Relaxed structures: HfGe2

Films of HfGe2 with (001) faces were cut to different thicknesses. Each has the bulk's composition, and bare surfaces. The in-plane lattice was held at the bulk's, and all atoms relaxed.

The (001) surface of HfGe2 (Cmcm), 3.8 Å film, relaxed in r2SCAN (VASP):
6
Lattice="7.736 0.0321 0 -0.9383 3.6609 0 0 0 14.8757" pbc="T T F"
Ge -0.013 1.947 6.255
Ge 3.818 0.978 6.649
Hf 5.352 3.322 6.905
Hf 1.446 0.371 7.971
Ge 2.98 2.714 8.226
Ge 6.811 1.746 8.621

The (001) surface of HfGe2 (Cmcm), 5.6 Å film, relaxed in r2SCAN (VASP):
9
Lattice="7.736 0.0321 0 -0.9383 3.6609 0 0 0 16.7513" pbc="T T F"
Ge 0.139 1.986 6.389
Ge 3.752 0.962 6.517
Hf 5.386 3.331 6.583
Hf 1.544 0.396 8.376
Ge 6.426 1.647 8.376
Ge 3.201 2.771 8.376
Ge 3.752 0.962 10.234
Hf 5.386 3.331 10.169
Ge 0.139 1.986 10.362

The (001) surface of HfGe2 (Cmcm), 7.5 Å film, relaxed in r2SCAN (VASP):
12
Lattice="7.736 0.0321 0 -0.9383 3.6609 0 0 0 18.627" pbc="T T F"
Ge 0.011 1.953 6.396
Ge 3.695 0.947 6.485
Hf 5.338 3.319 6.665
Hf 1.514 0.388 8.218
Ge 3.17 2.763 8.264
Ge 6.349 1.627 8.495
Ge 0.448 2.066 10.131
Ge 3.628 0.93 10.363
Hf 5.284 3.305 10.409
Hf 1.459 0.374 11.962
Ge 3.103 2.746 12.142
Ge 6.787 1.74 12.231

The (001) surface of HfGe2 (Cmcm), 9.4 Å film, relaxed in r2SCAN (VASP):
15
Lattice="7.736 0.0321 0 -0.9383 3.6609 0 0 0 20.5026" pbc="T T F"
Ge 0.077 1.971 6.366
Ge 3.721 0.954 6.476
Hf 5.356 3.324 6.668
Hf 1.544 0.396 8.272
Ge 3.183 2.767 8.294
Ge 6.477 1.66 8.453
Ge 3.638 0.932 10.251
Ge 0.491 2.077 10.251
Hf 5.272 3.302 10.251
Ge 6.477 1.66 12.049
Hf 1.544 0.396 12.23
Ge 3.183 2.767 12.209
Hf 5.356 3.324 13.834
Ge 3.721 0.954 14.026
Ge 0.077 1.971 14.136
